Orthorhombic Ca2Ag4SnGe3 from first principles

Ca2Ag4SnGe3 was built from CaAg2Ge2 (I4/mmm) by replacing 25% of the Ge by Sn in an ordered pattern.

We optimised the atoms and lattice with plane-wave r2SCAN in VASP, keeping the symmetry. For comparison we relaxed it with PBEsol (GPAW) and the machine-learned potential PET-OMat-S.

Computing times, on virtual CPUs of a shared Intel Xeon server
Method | k-points | One run
r2SCAN (VASP) | 7×6×7 | not given
r2SCAN (GPAW) | 7×6×7 | 8.6 min on 8 CPUs
PBEsol (GPAW) | 7×6×7 | 3.5 min on 8 CPUs
MS-PBEl (VASP) | 7×6×7 | not given
PET-OMat-S | n/a | under 1 s on 1 CPU
One run is the wall time to compute the 10-atom cell from scratch, at fixed geometry with those k-points, plus any analysis of its bands, orbitals and charges, which differs between methods.

The density of states is a broadened average over interpolated bands, and can be 20% or more from the value at the Fermi level itself.

data_Ca2Ag4SnGe3
_symmetry_space_group_name_H-M 'Amm2'
_symmetry_Int_Tables_number 38
_cell_length_a 6.244
_cell_length_b 6.17
_cell_length_c 11.122
_cell_angle_alpha 90
_cell_angle_beta 90
_cell_angle_gamma 90
loop_
_atom_site_label
_atom_site_fract_x
_atom_site_fract_y
_atom_site_fract_z
Ca1 0 0 0.0023
Ca2 0.5 0 0.508
Sn1 0.5 0 0.8858
Ge1 0 0 0.3925
Ge2 0 0 0.6086
Ge3 0.5 0 0.1188
Ag1 0.2366 0.2423 0.246

Property | Method and value
Formation energy (eV/atom) | r2SCAN gives −0.312, PBEsol gives −0.337, PET-OMat-S gives −0.297
Volume per atom (Å³) | r2SCAN gives 21.43, PBEsol gives 20.88, PET-OMat-S gives 22.11
Bulk modulus (GPa) | PET-OMat-S gives 59
Density of states within 0.4 eV of E_F (states/eV per atom) | r2SCAN gives 0.32, PBEsol gives 0.33

It has no band gap in r2SCAN.

At 0 K, PET-OMat-S finds no imaginary vibration in a supercell of 80 atoms. Its r2SCAN energy of mixing from CaAg2Ge2 and CaAg2Sn2 in the I4/mmm structure is +9 meV/atom.